Relaxed structures: CdZnSn2O6

In CdZnSn2O6, one Sn atom in 8 (site 1 of 2) was replaced by Sb or Ta. All runs used one cell of 40 atoms, in which the atoms and the lattice relaxed.

Sb substituting for Sn (site 1 of 2) in CdZnSn2O6 (R3), 1 in 8, relaxed in PBEsol:
{"group": "R3", "cell": {"a": 10.844, "c": 14.45}, "sites": [["Cd", "3a", 0, 0, 0.3683], ["Cd", "9b", 0.1663, 0.3337, 0.7039], ["O", "9b", 0.0016, 0.6543, 0.2458], ["O", "9b", 0.0119, 0.1803, 0.5797], ["O", "9b", 0.031, 0.3522, 0.0859], ["O", "9b", 0.0318, 0.8516, 0.085], ["O", "9b", 0.1487, 0.6804, 0.0857], ["O", "9b", 0.1514, 0.1334, 0.7542], ["O", "9b", 0.1559, 0.0017, 0.2446], ["O", "9b", 0.171, 0.4949, 0.5764], ["Sb", "3a", 0, 0, 0.8466], ["Sn", "3a", 0, 0, 0.1522], ["Sn", "9b", 0.0013, 0.5003, 0.8502], ["Sn", "9b", 0.0022, 0.5016, 0.1532], ["Zn", "3a", 0, 0, 0.6288], ["Zn", "9b", 0.1647, 0.8307, 0.9702]]}

Ta substituting for Sn (site 1 of 2) in CdZnSn2O6 (R3), 1 in 8, relaxed in PBEsol:
{"group": "R3", "cell": {"a": 10.837, "c": 14.432}, "sites": [["Cd", "3a", 0, 0, 0.3681], ["Cd", "9b", 0.0036, 0.5036, 0.3706], ["O", "9b", 0.0002, 0.653, 0.2453], ["O", "9b", 0.0132, 0.181, 0.5791], ["O", "9b", 0.0288, 0.3498, 0.0861], ["O", "9b", 0.031, 0.8506, 0.0848], ["O", "9b", 0.1493, 0.6817, 0.085], ["O", "9b", 0.1501, 0.1284, 0.7538], ["O", "9b", 0.1566, 0.0023, 0.2447], ["O", "9b", 0.1664, 0.0087, 0.9089], ["Sn", "3a", 0, 0, 0.1517], ["Sn", "9b", 0.0013, 0.5001, 0.8508], ["Sn", "9b", 0.0023, 0.5019, 0.1516], ["Ta", "3a", 0, 0, 0.8513], ["Zn", "3a", 0, 0, 0.6329], ["Zn", "9b", 0.165, 0.8309, 0.9714]]}
